Relaxed structures: Li5In4

In Li5In4, every In atom was replaced by Zn, Ga or Cd. Each began in the structure of Li5In4, and the atoms and the lattice relaxed within its symmetry.

Li5In4 (P-3m1), relaxed in r2SCAN:
{"group": "P-3m1", "cell": {"a": 4.754, "c": 8.866}, "sites": [["In", "2c", 0, 0, 0.3327], ["In", "2d", "1/3", "2/3", 0.7923], ["Li", "1a", 0, 0, 0], ["Li", "2d", "1/3", "2/3", 0.1198], ["Li", "2d", "1/3", "2/3", 0.4524]]}

Li5Zn4 (P-3m1), relaxed in PBEsol:
{"group": "P-3m1", "cell": {"a": 4.296, "c": 8.034}, "sites": [["Li", "1a", 0, 0, 0], ["Li", "2d", "1/3", "2/3", 0.1235], ["Li", "2d", "1/3", "2/3", 0.4465], ["Zn", "2c", 0, 0, 0.3327], ["Zn", "2d", "1/3", "2/3", 0.7701]]}

Li5Ga4 (P-3m1), relaxed in r2SCAN:
{"group": "P-3m1", "cell": {"a": 4.318, "c": 8.23}, "sites": [["Ga", "2c", 0, 0, 0.3337], ["Ga", "2d", "1/3", "2/3", 0.7773], ["Li", "1a", 0, 0, 0], ["Li", "2d", "1/3", "2/3", 0.1191], ["Li", "2d", "1/3", "2/3", 0.4473]]}

Li5Ga4 (P-3m1), relaxed in PBEsol:
{"group": "P-3m1", "cell": {"a": 4.301, "c": 8.175}, "sites": [["Ga", "2c", 0, 0, 0.3339], ["Ga", "2d", "1/3", "2/3", 0.7791], ["Li", "1a", 0, 0, 0], ["Li", "2d", "1/3", "2/3", 0.1191], ["Li", "2d", "1/3", "2/3", 0.4476]]}

Li5Cd4 (P-3m1), relaxed in PBEsol:
{"group": "P-3m1", "cell": {"a": 4.663, "c": 8.529}, "sites": [["Cd", "2c", 0, 0, 0.3318], ["Cd", "2d", "1/3", "2/3", 0.7899], ["Li", "1a", 0, 0, 0], ["Li", "2d", "1/3", "2/3", 0.1262], ["Li", "2d", "1/3", "2/3", 0.4539]]}

Li5Cd4 (P-3m1), held on the lattice of Li5In4, relaxed in r2SCAN:
{"group": "P-3m1", "cell": {"a": 4.754, "c": 8.866}, "sites": [["Cd", "2c", 0, 0, 0.3327], ["Cd", "2d", "1/3", "2/3", 0.7846], ["Li", "1a", 0, 0, 0], ["Li", "2d", "1/3", "2/3", 0.1242], ["Li", "2d", "1/3", "2/3", 0.4514]]}

Li5Cd4 (P-3m1), held on the lattice of Li5In4, relaxed in PBEsol:
{"group": "P-3m1", "cell": {"a": 4.715, "c": 8.779}, "sites": [["Cd", "2c", 0, 0, 0.3327], ["Cd", "2d", "1/3", "2/3", 0.7858], ["Li", "1a", 0, 0, 0], ["Li", "2d", "1/3", "2/3", 0.1248], ["Li", "2d", "1/3", "2/3", 0.452]]}
